Triclinic LiCrMo2O8 from first principles

The starting structure is Materials Project mp-1191696.

Method
VASP relaxed the atoms and the lattice in PBE+U, with PBE PAW potentials (Li_sv, O, Cr_pv, Mo_pv), a 520 eV cutoff, Gaussian smearing of 0.05 eV, U = 3.7 eV on Cr d, U = 4.38 eV on Mo d and 4×3×3 k-points along the computed cell's own vectors. r2SCAN was run once at that geometry, with no U, from the same starting spins. Its potential for Cr has the 3p shell in the core. The spins are collinear and spin–orbit coupling is left out, so no moment has an orbital part. An atom's moment is the part within a sphere round it, so the atoms' moments needn't add up to the cell's. In a test, such moments on V to Ni lay typically 0.2 to 0.4 μB from measured ordered moments. In a test, a search of spin orders like the one below ended with antiparallel spins for three in four known antiferromagnets, and with parallel ones for seven in eight ferromagnets.

Computing times, on virtual CPUs of a shared server
Method | k-points | Work | Runs | Total CPU time
PBE+U (VASP) | 4×3×3 | 1 cell of 24 atoms, relaxed | 3 | 96 min
r2SCAN (VASP) | 4×3×3 | 1 cell of 24 atoms, fixed geometry | 1 | 55 min
A total includes any relaxation, mostly from another method's geometry, and further runs for band edges, spin states, other properties or references, whose cells and meshes can differ.

The PBE+U formation energy is against the pure elements, each relaxed by the same method but with no U on Cr or Mo. It includes the fitted corrections of Wang et al. (2021) that the Materials Project uses: −0.687 eV for each O, −1.999 eV for each Cr and −3.202 eV for each Mo. In a test on known compounds, such values lay typically 0.05 eV per atom from measured enthalpies, and over 0.18 in one case of ten. It doesn't show whether the crystal is stable against other compounds.

Structure
The crystal is triclinic, P-1 (No. 2), with a = 6.802 Å, b = 7.161 Å, c = 7.577 Å, α = 91.7°, β = 110.5°, γ = 104.4°. These and the sites are of the conventional cell, and the computed one has 24 atoms.

Element | Site | Position | Spin moment in PBE+U (μB) | Spin moment in r2SCAN (μB)
Li | 2i | 0.2724, 0.9527, 0.2411 | 0.00 | 0.00
O | 2i | 0.0683, 0.6627, 0.6069 | −0.02 | −0.01
O | 2i | 0.7533, 0.0849, 0.0387 | 0.00 | 0.00
O | 2i | 0.3828, 0.4399, 0.6680 | −0.01 | 0.00
O | 2i | 0.7512, 0.5298, 0.0414 | −0.01 | 0.00
O | 2i | 0.0169, 0.1082, 0.6698 | −0.01 | 0.00
O | 2i | 0.1995, 0.6356, 0.2849 | −0.01 | 0.00
O | 2i | 0.2367, 0.2367, 0.2497 | 0.00 | 0.00
O | 2i | 0.4077, 0.0151, 0.6827 | 0.00 | 0.01
Cr | 2i | 0.0852, 0.3978, 0.6788 | 2.90 | 2.82
Mo | 2i | 0.3283, 0.4740, 0.2085 | 0.04 | 0.04
Mo | 2i | 0.8291, 0.0762, 0.2777 | 0.04 | 0.04

Results
Property | Method and value
Net spin moment of the 24-atom cell | PBE+U gives 6.00 μB, r2SCAN gives 5.98 μB
Formation energy | PBE+U gives −2.194 eV/atom
Volume | PBE+U gives 13.83 Å³ per atom

In PBE+U the state given has parallel spins, and a gap at the computed k-points. Its spins started with sizes of 4 μB on Cr and 1 μB on Mo. The crystal was first relaxed from a start with parallel spins, and one other pattern of signs was then tried at that geometry. The first state is the one given. The other had antiparallel spins that cancel, and lay within 1 meV per atom of Cr of it, above or below. So small a difference leaves the true order open. The relaxation kept the symmetry of the atoms and their starting spins. Any distortions of under 0.02 Å were then averaged out.

Experiment
The measured ordered moment of Cr is 2.3 μB (Sarapulova et al., 2009; it includes the orbital moment), while PBE+U gives 2.90 μB.